In9Ga3Se6TeS5 (P31m)

In9Ga3Se6TeS5 was modelled from In3GaSe2S2 (P3m1; itself made from InSe by substitution) by replacing 16.7% of the S by Te in an ordered pattern.

PBE+D3(BJ): plane-wave DFT (VASP), gave the structure
HSE06@PBE: hybrid DFT (GPAW), at the PBE+D3(BJ) geometry
r2SCAN+D4: meta-GGA DFT (VASP), at the PBE+D3(BJ) geometry

Computing times, on virtual CPUs of a shared server
Method | k-points | One run
PBE+D3(BJ) (VASP) | 3×3×1 | not given
r2SCAN+D4 (VASP) | 3×3×1 | not given
HSE06@PBE (GPAW) | 2×2×1 | 2.1 min on 6 CPUs
One run is the wall time to compute the 24-atom cell from scratch, at fixed geometry with those k-points, plus any analysis of its bands, orbitals and charges, which differs between methods.

Spin-orbit coupling is left out of the properties listed below, though the crystal holds Te. The formation energy's elemental references include the S8 molecule.

data_In9Ga3Se6TeS5
_symmetry_space_group_name_H-M 'P31m'
_symmetry_Int_Tables_number 157
_cell_length_a 6.784
_cell_length_b 6.784
_cell_length_c 16.646
_cell_angle_alpha 90
_cell_angle_beta 90
_cell_angle_gamma 120
loop_
_atom_site_label
_atom_site_fract_x
_atom_site_fract_y
_atom_site_fract_z
Te1 0 0 0.5782
S1 0.3333 0.6667 0.5984
S2 0 0 0.906
S3 0.3333 0.6667 0.9098
Ga1 0 0 0.3303
Ga2 0.3333 0.6667 0.3293
Se1 0 0.6676 0.0912
Se2 0 0.665 0.3972
In1 0 0.6633 0.8386
In2 0 0.6539 0.6709
In3 0 0 0.1728
In4 0.3333 0.6667 0.1718

Band gap (eV): PBE+D3(BJ) gives 0.58, HSE06@PBE gives 1.26, r2SCAN+D4 gives 0.99
Formation energy (eV/atom): PBE+D3(BJ) gives −0.501
Volume per atom (Å³): PBE+D3(BJ) gives 27.64
Harmonic-mean electron mass (m_e): PBE+D3(BJ) gives 0.109

In PBE+D3(BJ) the gap is direct in this ordered cell; the valence edge is mainly Se p and S p.